Relaxed structures: Pb2BiNbO6

In Pb2BiNbO6, every Bi atom was replaced by Sc or Ti. Each began in the structure of Pb2BiNbO6, and the atoms and the lattice relaxed within its symmetry.

Pb2ScNbO6 (Pmm2), unstable to distortion according to a learned potential, relaxed in rev-vdW-DF2 (VASP):
{"group": "Pmm2", "cell": {"a": 4.031, "b": 8.11, "c": 4.241}, "sites": [["Nb", "1c", 0.5, 0, 0.4265], ["O", "1a", 0, 0, 0.4947], ["O", "1b", 0, 0.5, 0.5081], ["O", "1c", 0.5, 0, 0.9937], ["O", "1d", 0.5, 0.5, 0.9665], ["O", "2h", 0.5, 0.2383, 0.509], ["Pb", "2g", 0, 0.2764, 0.8864], ["Sc", "1d", 0.5, 0.5, 0.4394]]}
